Relaxed structures: Sc8CN3

In Sc8CN3, one Sc atom in 16 (next to 3 N) was replaced by Hf or Ta. All runs used one cell of 24 atoms, in which the atoms and the lattice relaxed.

Sc8CN3 (R-3m), relaxed in r2SCAN (VASP):
{"group": "R-3m", "cell": {"a": 6.504, "c": 16.139}, "sites": [["C", "3a", 0, 0, 0], ["N", "9e", 0, 0.5, 0], ["Sc", "6c", 0, 0, 0.2576], ["Sc", "18h", 0.0017, 0.5009, 0.257]]}

Sc8CN3 (R-3m), relaxed in PBEsol (VASP):
{"group": "R-3m", "cell": {"a": 6.438, "c": 15.994}, "sites": [["C", "3a", 0, 0, 0], ["N", "9e", 0, 0.5, 0], ["Sc", "6c", 0, 0, 0.2577], ["Sc", "18h", 0.0021, 0.501, 0.2569]]}

Sc8CN3 (R-3m), relaxed in mBEEF (VASP):
{"group": "R-3m", "cell": {"a": 6.525, "c": 16.125}, "sites": [["C", "3a", 0, 0, 0], ["N", "9e", 0, 0.5, 0], ["Sc", "6c", 0, 0, 0.2567], ["Sc", "18h", 0.0027, 0.5013, 0.2568]]}

Hf substituting for Sc (next to 3 N) in Sc8CN3 (R-3m), 1 in 16, relaxed in r2SCAN (VASP):
{"group": "R3m", "cell": {"a": 6.5, "c": 32.178}, "sites": [["C", "3a", 0, 0, 0.5001], ["C", "3a", 0, 0, 0], ["Hf", "3a", 0, 0, 0.1293], ["N", "9b", 0.0004, 0.5002, 0.0004], ["N", "9b", 0.1697, 0.3394, 0.8326], ["Sc", "3a", 0, 0, 0.3712], ["Sc", "3a", 0, 0, 0.6293], ["Sc", "3a", 0, 0, 0.8703], ["Sc", "9b", 0, 0.5, 0.372], ["Sc", "9b", 0.167, 0.3339, 0.4614], ["Sc", "9b", 0.167, 0.334, 0.2051], ["Sc", "9b", 0.1674, 0.3348, 0.9618]]}

Hf substituting for Sc (next to 3 N) in Sc8CN3 (R-3m), 1 in 16, relaxed in PBEsol (VASP):
{"group": "R3m", "cell": {"a": 6.436, "c": 31.903}, "sites": [["C", "3a", 0, 0, 0], ["C", "3a", 0, 0, 0.4999], ["Hf", "3a", 0, 0, 0.871], ["N", "9b", 0.0047, 0.5024, 0.5006], ["N", "9b", 0.1669, 0.3337, 0.333], ["Sc", "3a", 0, 0, 0.1297], ["Sc", "3a", 0, 0, 0.3707], ["Sc", "3a", 0, 0, 0.6288], ["Sc", "9b", 0.0007, 0.5003, 0.8719], ["Sc", "9b", 0.002, 0.501, 0.3715], ["Sc", "9b", 0.1667, 0.3334, 0.4616], ["Sc", "9b", 0.167, 0.3339, 0.9614]]}

Hf substituting for Sc (next to 3 N) in Sc8CN3 (R-3m), 1 in 16, relaxed in mBEEF (VASP):
{"group": "R3m", "cell": {"a": 6.517, "c": 32.038}, "sites": [["C", "3a", 0, 0, 0], ["C", "3a", 0, 0, 0.5001], ["Hf", "3a", 0, 0, 0.8699], ["N", "9b", 0.0084, 0.5042, 0.5011], ["N", "9b", 0.1668, 0.3336, 0.3329], ["Sc", "3a", 0, 0, 0.1299], ["Sc", "3a", 0, 0, 0.3707], ["Sc", "3a", 0, 0, 0.6285], ["Sc", "9b", 0.0012, 0.5006, 0.6274], ["Sc", "9b", 0.0017, 0.5008, 0.3719], ["Sc", "9b", 0.0023, 0.5012, 0.1277], ["Sc", "9b", 0.1668, 0.3335, 0.2059]]}

Ta substituting for Sc (next to 3 N) in Sc8CN3 (R-3m), 1 in 16, relaxed in r2SCAN (VASP):
{"group": "R3m", "cell": {"a": 6.48, "c": 31.957}, "sites": [["C", "3a", 0, 0, 0], ["C", "3a", 0, 0, 0.4998], ["N", "9b", 0.005, 0.5025, 0.5012], ["N", "9b", 0.167, 0.3339, 0.3325], ["Sc", "3a", 0, 0, 0.1308], ["Sc", "3a", 0, 0, 0.3701], ["Sc", "3a", 0, 0, 0.6286], ["Sc", "9b", 0.0012, 0.5006, 0.3716], ["Sc", "9b", 0.0038, 0.5019, 0.6266], ["Sc", "9b", 0.167, 0.3339, 0.2058], ["Sc", "9b", 0.1679, 0.3358, 0.4624], ["Ta", "3a", 0, 0, 0.8704]]}

Ta substituting for Sc (next to 3 N) in Sc8CN3 (R-3m), 1 in 16, relaxed in PBEsol (VASP):
{"group": "R3m", "cell": {"a": 6.417, "c": 31.68}, "sites": [["C", "3a", 0, 0, 0.5], ["C", "3a", 0, 0, 0.9999], ["N", "9b", 0.0052, 0.5026, 0.5012], ["N", "9b", 0.1668, 0.3337, 0.3325], ["Sc", "3a", 0, 0, 0.1309], ["Sc", "3a", 0, 0, 0.3701], ["Sc", "3a", 0, 0, 0.6285], ["Sc", "9b", 0.0019, 0.5009, 0.3715], ["Sc", "9b", 0.0027, 0.5013, 0.6268], ["Sc", "9b", 0.1669, 0.3339, 0.2059], ["Sc", "9b", 0.1677, 0.3355, 0.4623], ["Ta", "3a", 0, 0, 0.8701]]}

Ta substituting for Sc (next to 3 N) in Sc8CN3 (R-3m), 1 in 16, relaxed in mBEEF (VASP):
{"group": "R3m", "cell": {"a": 6.497, "c": 31.895}, "sites": [["C", "3a", 0, 0, 0.5003], ["C", "3a", 0, 0, 0.9998], ["N", "9b", 0.0006, 0.5003, 0.0009], ["N", "9b", 0.1702, 0.3404, 0.8317], ["Sc", "3a", 0, 0, 0.372], ["Sc", "3a", 0, 0, 0.6298], ["Sc", "3a", 0, 0, 0.8694], ["Sc", "9b", 0.0015, 0.5008, 0.1273], ["Sc", "9b", 0.0034, 0.5017, 0.8712], ["Sc", "9b", 0.1676, 0.3351, 0.9613], ["Sc", "9b", 0.1695, 0.339, 0.707], ["Ta", "3a", 0, 0, 0.1304]]}
